Monoclinic BiRhI6 from first principles

This crystal was derived from BiRhBr6 (C2) by replacing Br by I.

How was it computed?
Our DFT code relaxed the cell in r2SCAN+D3(BJ), with our DFT code's soft PAW datasets, plane waves to 500 eV, Gaussian smearing of 0.02 eV. A copy was also relaxed with the hybrid HSE06+D3(BJ) (our DFT code) and rVV10 (our DFT code).

Computing times, on virtual CPUs of a shared AMD EPYC server
Method | k-points | One run
r2SCAN+D3(BJ) (our DFT code) | 5×5×4 | 2.9 min on 1 CPU
r2SCAN+D3(BJ) (VASP) | 5×5×4 | not given
rVV10 (our DFT code) | 5×5×4 | 1.9 min on 1 CPU
r2SCAN (VASP) | 5×5×4 | not given
rMGGAC (VASP) | 5×5×4 | not given
RS-DDH+SOC (our DFT code) | 3×3×3 | 8 min on 6 CPUs
HSE06+D3(BJ) (our DFT code) | 3×3×3 | 81 s on 2 CPUs
One run is the wall time to compute the 8-atom cell from scratch, at fixed geometry with those k-points, plus any analysis of its bands, orbitals and charges, which differs between methods. One run of RS-DDH+SOC (our DFT code) leaves out the run for its permittivity. Semilocal runs correct the energies, forces and stresses of HSE06+D3(BJ) (our DFT code) for a coarse k-mesh, and a single run's time leaves them out.

Spin-orbit coupling is left out of the properties listed below, though the crystal holds Bi and I. The formation energy's elemental references include the I2 molecule. HSE06+D3(BJ) (our DFT code): In tests on layered crystals, this functional made a layer's own lattice about 1% too small, and put the layers about 3% too close. The HSE06+D3(BJ) k-mesh is coarse, which can put its gap about 0.05 eV off.

Where are the atoms?
The crystal is monoclinic (C2). Its primitive cell in extended XYZ format, in Å:
8
Lattice="3.6537 -6.3296 0.0389 3.6537 6.3296 0.0389 -2.435 0 6.6861" pbc="T T T"
I 3.414 2.154 5.168
I 1.458 2.154 1.595
I 1.07 -2.369 1.663
I 3.803 -2.369 5.101
I 4.681 0.223 1.675
I 0.191 0.223 5.088
Rh 3.654 2.112 0.039
Bi 3.654 6.328 0.039

What does the calculation predict?
Property | r2SCAN+D3(BJ) | HSE06+D3(BJ) | rVV10
Band gap (eV) | 1.24 | 1.78 | 0.88
Formation energy (eV/atom) | −0.669 | −0.776 | −0.706
Volume per atom (Å³) | 38.81 | 35.90 | 38.71
Bulk modulus (GPa) | n/a | 16 | 15
Harmonic-mean electron mass (m_e) | 1.133 | 0.965 | 0.975

In r2SCAN+D3(BJ) the gap is indirect; the valence edge is mainly I p and Rh d; the conduction edge is mainly I p and Rh d.

What is known of its stability?
At 0 K, r2SCAN+D3(BJ) finds no imaginary vibration at the zone centre.